Relaxed structures: Ti2NiSi2

In Ti2NiSi2, every Ti atom was replaced by V, Nb or Mo. Each began in the structure of Ti2NiSi2, and the atoms and the lattice relaxed within its symmetry.

Ti2NiSi2 (P4/mbm), relaxed in LDA (VASP):
{"group": "P4/mbm", "cell": {"a": 5.901, "c": 3.814}, "sites": [["Ni", "2b", 0, 0, 0.5], ["Si", "4h", 0.1392, 0.3608, 0.5], ["Ti", "4g", 0.167, 0.667, 0]]}

Ti2NiSi2 (P4/mbm), relaxed in r2SCAN-L (VASP):
{"group": "P4/mbm", "cell": {"a": 5.983, "c": 3.85}, "sites": [["Ni", "2b", 0, 0, 0.5], ["Si", "4h", 0.1375, 0.3625, 0.5], ["Ti", "4g", 0.1682, 0.6682, 0]]}

Ti2NiSi2 (P4/mbm), relaxed in r2SCAN+rVV10 (our DFT code):
{"group": "P4/mbm", "cell": {"a": 5.952, "c": 3.853}, "sites": [["Ni", "2b", 0, 0, 0.5], ["Si", "4h", 0.1384, 0.3616, 0.5], ["Ti", "4g", 0.1676, 0.6676, 0]]}

V2NiSi2 (P4/mbm), relaxed in LDA (VASP):
{"group": "P4/mbm", "cell": {"a": 5.902, "c": 3.464}, "sites": [["Ni", "2b", 0, 0, 0.5], ["Si", "4h", 0.1372, 0.3628, 0.5], ["V", "4g", 0.1679, 0.6679, 0]]}

V2NiSi2 (P4/mbm), relaxed in r2SCAN-L (VASP):
{"group": "P4/mbm", "cell": {"a": 5.979, "c": 3.502}, "sites": [["Ni", "2b", 0, 0, 0.5], ["Si", "4h", 0.1361, 0.3639, 0.5], ["V", "4g", 0.1685, 0.6685, 0]]}

V2NiSi2 (P4/mbm), relaxed in r2SCAN+rVV10 (our DFT code):
{"group": "P4/mbm", "cell": {"a": 5.953, "c": 3.483}, "sites": [["Ni", "2b", 0, 0, 0.5], ["Si", "4h", 0.1366, 0.3634, 0.5], ["V", "4g", 0.1685, 0.6685, 0]]}

V2NiSi2 (P4/mbm), relaxed in HSE06 (our DFT code):
{"group": "P4/mbm", "cell": {"a": 5.973, "c": 3.44}, "sites": [["Ni", "2b", 0, 0, 0.5], ["Si", "4h", 0.1372, 0.3628, 0.5], ["V", "4g", 0.1674, 0.6674, 0]]}

Nb2NiSi2 (P4/mbm), relaxed in PBEsol (our DFT code):
{"group": "P4/mbm", "cell": {"a": 6.141, "c": 3.748}, "sites": [["Nb", "4g", 0.1725, 0.6725, 0], ["Ni", "2b", 0, 0, 0.5], ["Si", "4h", 0.1343, 0.3657, 0.5]]}

Nb2NiSi2 (P4/mbm), relaxed in LDA (VASP):
{"group": "P4/mbm", "cell": {"a": 6.098, "c": 3.739}, "sites": [["Nb", "4g", 0.1725, 0.6725, 0], ["Ni", "2b", 0, 0, 0.5], ["Si", "4h", 0.1347, 0.3653, 0.5]]}

Nb2NiSi2 (P4/mbm), relaxed in r2SCAN-L (VASP):
{"group": "P4/mbm", "cell": {"a": 6.195, "c": 3.751}, "sites": [["Nb", "4g", 0.1731, 0.6731, 0], ["Ni", "2b", 0, 0, 0.5], ["Si", "4h", 0.1331, 0.3669, 0.5]]}

Nb2NiSi2 (P4/mbm), relaxed in r2SCAN+rVV10 (our DFT code):
{"group": "P4/mbm", "cell": {"a": 6.168, "c": 3.741}, "sites": [["Nb", "4g", 0.173, 0.673, 0], ["Ni", "2b", 0, 0, 0.5], ["Si", "4h", 0.1337, 0.3663, 0.5]]}

Nb2NiSi2 (P4/mbm), relaxed in HSE06 (our DFT code):
{"group": "P4/mbm", "cell": {"a": 6.178, "c": 3.72}, "sites": [["Nb", "4g", 0.1732, 0.6732, 0], ["Ni", "2b", 0, 0, 0.5], ["Si", "4h", 0.1335, 0.3665, 0.5]]}

Mo2NiSi2 (P4/mbm), relaxed in PBEsol (our DFT code):
{"group": "P4/mbm", "cell": {"a": 5.937, "c": 3.724}, "sites": [["Mo", "4g", 0.1735, 0.6735, 0], ["Ni", "2b", 0, 0, 0.5], ["Si", "4h", 0.1373, 0.3627, 0.5]]}

Mo2NiSi2 (P4/mbm), relaxed in LDA (VASP):
{"group": "P4/mbm", "cell": {"a": 5.9, "c": 3.719}, "sites": [["Mo", "4g", 0.1737, 0.6737, 0], ["Ni", "2b", 0, 0, 0.5], ["Si", "4h", 0.1375, 0.3625, 0.5]]}

Mo2NiSi2 (P4/mbm), relaxed in r2SCAN-L (VASP):
{"group": "P4/mbm", "cell": {"a": 5.971, "c": 3.753}, "sites": [["Mo", "4g", 0.1741, 0.6741, 0], ["Ni", "2b", 0, 0, 0.5], ["Si", "4h", 0.1366, 0.3634, 0.5]]}

Mo2NiSi2 (P4/mbm), relaxed in r2SCAN+rVV10 (our DFT code):
{"group": "P4/mbm", "cell": {"a": 5.94, "c": 3.731}, "sites": [["Mo", "4g", 0.174, 0.674, 0], ["Ni", "2b", 0, 0, 0.5], ["Si", "4h", 0.1372, 0.3628, 0.5]]}

Mo2NiSi2 (P4/mbm), relaxed in HSE06 (our DFT code):
{"group": "P4/mbm", "cell": {"a": 5.898, "c": 3.765}, "sites": [["Mo", "4g", 0.175, 0.675, 0], ["Ni", "2b", 0, 0, 0.5], ["Si", "4h", 0.1385, 0.3615, 0.5]]}

V2NiSi2 (P4/mbm), held on the lattice of Ti2NiSi2, relaxed in r2SCAN (our DFT code):
{"group": "P4/mbm", "cell": {"a": 5.963, "c": 3.862}, "sites": [["Ni", "2b", 0, 0, 0.5], ["Si", "4h", 0.1411, 0.3589, 0.5], ["V", "4g", 0.1603, 0.6603, 0]]}

V2NiSi2 (P4/mbm), held on the lattice of Ti2NiSi2, relaxed in PBEsol (our DFT code):
{"group": "P4/mbm", "cell": {"a": 5.943, "c": 3.84}, "sites": [["Ni", "2b", 0, 0, 0.5], ["Si", "4h", 0.1409, 0.3591, 0.5], ["V", "4g", 0.1607, 0.6607, 0]]}

V2NiSi2 (P4/mbm), held on the lattice of Ti2NiSi2, relaxed in LDA (VASP):
{"group": "P4/mbm", "cell": {"a": 5.901, "c": 3.814}, "sites": [["Ni", "2b", 0, 0, 0.5], ["Si", "4h", 0.1413, 0.3587, 0.5], ["V", "4g", 0.1602, 0.6602, 0]]}

V2NiSi2 (P4/mbm), held on the lattice of Ti2NiSi2, relaxed in r2SCAN-L (VASP):
{"group": "P4/mbm", "cell": {"a": 5.983, "c": 3.85}, "sites": [["Ni", "2b", 0, 0, 0.5], ["Si", "4h", 0.14, 0.36, 0.5], ["V", "4g", 0.1613, 0.6613, 0]]}

V2NiSi2 (P4/mbm), held on the lattice of Ti2NiSi2, relaxed in r2SCAN+rVV10 (our DFT code):
{"group": "P4/mbm", "cell": {"a": 5.953, "c": 3.852}, "sites": [["Ni", "2b", 0, 0, 0.5], ["Si", "4h", 0.141, 0.359, 0.5], ["V", "4g", 0.1606, 0.6606, 0]]}

V2NiSi2 (P4/mbm), held on the lattice of Ti2NiSi2, relaxed in HSE06 (our DFT code):
{"group": "P4/mbm", "cell": {"a": 5.95, "c": 3.846}, "sites": [["Ni", "2b", 0, 0, 0.5], ["Si", "4h", 0.1436, 0.3564, 0.5], ["V", "4g", 0.1575, 0.6575, 0]]}
